Relaxed structures: MgZnO2

One point defect at a time was put into MgZnO2: O vacancy; Mg vacancy; Li interstitial. The perfect cell has 28 atoms. Its lattice was held, and the atoms relaxed.

A neutral Li interstitial in MgZnO2 (R-3m), 28-atom cell, relaxed in PBE (VASP):
{"group": "R3", "cell": {"a": 8.047, "c": 14.812}, "sites": [["Li", "3a", 0, 0, 0.8676], ["Mg", "3a", 0, 0, 0.0147], ["Mg", "9b", 0.0504, 0.8131, 0.669], ["Mg", "9b", 0.145, 0.4278, 0.9967], ["O", "3a", 0, 0, 0.2509], ["O", "3a", 0, 0, 0.7473], ["O", "9b", 0.0422, 0.8082, 0.4109], ["O", "9b", 0.0424, 0.8141, 0.9206], ["O", "9b", 0.1404, 0.4287, 0.7472], ["O", "9b", 0.1493, 0.428, 0.2559], ["Zn", "3a", 0, 0, 0.5], ["Zn", "9b", 0.0339, 0.7956, 0.1695], ["Zn", "9b", 0.1094, 0.3817, 0.4948]]}
